Relaxed structures: LiLaTiO4

Biaxial strain was applied to LiLaTiO4 in the (001) plane. Positive strain is tensile. The atoms and the rest of the lattice relaxed, so that the only stress is the imposed one.

LiLaTiO4 (P4/nmm), -0.75% biaxial strain in the (001) plane, relaxed in PBE (VASP):
{"group": "P4/nmm", "origin": 2, "cell": {"a": 3.739, "c": 12.495}, "sites": [["La", "2c", 0.25, 0.25, 0.1166], ["Li", "2b", 0.25, 0.75, 0.5], ["O", "2c", 0.25, 0.25, 0.5608], ["O", "2c", 0.25, 0.25, 0.9258], ["O", "4f", 0.25, 0.75, 0.2543], ["Ti", "2c", 0.25, 0.25, 0.7045]]}

LiLaTiO4 (P4/nmm), -1.5% biaxial strain in the (001) plane, relaxed in PBE (VASP):
{"group": "P4/nmm", "origin": 2, "cell": {"a": 3.711, "c": 12.643}, "sites": [["La", "2c", 0.25, 0.25, 0.116], ["Li", "2b", 0.25, 0.75, 0.5], ["O", "2c", 0.25, 0.25, 0.5615], ["O", "2c", 0.25, 0.25, 0.9266], ["O", "4f", 0.25, 0.75, 0.2535], ["Ti", "2c", 0.25, 0.25, 0.7038]]}

LiLaTiO4 (P4/nmm), -2.25% biaxial strain in the (001) plane, relaxed in PBE (VASP):
{"group": "P4/nmm", "origin": 2, "cell": {"a": 3.683, "c": 12.786}, "sites": [["La", "2c", 0.25, 0.25, 0.1154], ["Li", "2b", 0.25, 0.75, 0.5], ["O", "2c", 0.25, 0.25, 0.5622], ["O", "2c", 0.25, 0.25, 0.9274], ["O", "4f", 0.25, 0.75, 0.2528], ["Ti", "2c", 0.25, 0.25, 0.7032]]}

LiLaTiO4 (P4/nmm), -2.25% biaxial strain in the (001) plane, other dimensions held, relaxed in PBE (VASP):
{"group": "P4/nmm", "origin": 2, "cell": {"a": 3.683, "c": 12.343}, "sites": [["La", "2c", 0.25, 0.25, 0.1172], ["Li", "2b", 0.25, 0.75, 0.5], ["O", "2c", 0.25, 0.25, 0.5565], ["O", "2c", 0.25, 0.25, 0.9248], ["O", "4f", 0.25, 0.75, 0.2562], ["Ti", "2c", 0.25, 0.25, 0.7011]]}
